Relaxed structures: PbRuP2

Hydrostatic pressure was applied to PbRuP2. The atoms and the lattice relaxed at each pressure.

PbRuP2 (R3m), at 2 GPa, relaxed in PBEsol (GPAW):
{"group": "R3m", "cell": {"a": 3.838, "c": 20.193}, "sites": [["P", "3a", 0, 0, 0.3587], ["P", "3a", 0, 0, 0.8948], ["Pb", "3a", 0, 0, 0.4919], ["Ru", "3a", 0, 0, 0.0046]]}

PbRuP2 (R3m), at 4 GPa, relaxed in PBEsol (GPAW):
{"group": "R3m", "cell": {"a": 3.828, "c": 19.871}, "sites": [["P", "3a", 0, 0, 0.3583], ["P", "3a", 0, 0, 0.8944], ["Pb", "3a", 0, 0, 0.4916], ["Ru", "3a", 0, 0, 0.0057]]}

PbRuP2 (R3m), at 6 GPa, relaxed in PBEsol (GPAW):
{"group": "R3m", "cell": {"a": 3.829, "c": 19.426}, "sites": [["P", "3a", 0, 0, 0.357], ["P", "3a", 0, 0, 0.894], ["Pb", "3a", 0, 0, 0.4913], ["Ru", "3a", 0, 0, 0.0077]]}

PbRuP2 (R3m), at 8 GPa, relaxed in PBEsol (GPAW):
{"group": "R3m", "cell": {"a": 3.822, "c": 19.097}, "sites": [["P", "3a", 0, 0, 0.3558], ["P", "3a", 0, 0, 0.8939], ["Pb", "3a", 0, 0, 0.491], ["Ru", "3a", 0, 0, 0.0093]]}
